Relaxed structures: Sn6As3I2Cl

In Sn6As3I2Cl at 0.5 GPa, every As atom was replaced by P or Bi. Each began in the structure of Sn6As3I2Cl, and the atoms and the lattice relaxed at 0.5 GPa within its symmetry.

Sn6P3I2Cl (C2/m), at 0.5 GPa, relaxed in PBE:
{"group": "C2/m", "cell": {"a": 7.248, "b": 12.584, "c": 7.911, "beta": 107.9}, "sites": [["Cl", "2d", 0, 0.5, 0.5], ["I", "4h", 0, 0.1658, 0.5], ["P", "2a", 0, 0, 0], ["P", "4g", 0, 0.3292, 0], ["Sn", "4i", 0.2256, 0.5, 0.1967], ["Sn", "8j", 0.2356, 0.1635, 0.1969]]}

Sn6Bi3I2Cl (C2/m), at 0.5 GPa, relaxed in PBE:
{"group": "C2/m", "cell": {"a": 7.965, "b": 13.791, "c": 7.944, "beta": 109.89}, "sites": [["Bi", "2a", 0, 0, 0], ["Bi", "4g", 0, 0.3249, 0], ["Cl", "2d", 0, 0.5, 0.5], ["I", "4h", 0, 0.1638, 0.5], ["Sn", "4i", 0.2296, 0.5, 0.2135], ["Sn", "8j", 0.2481, 0.3391, 0.7669]]}
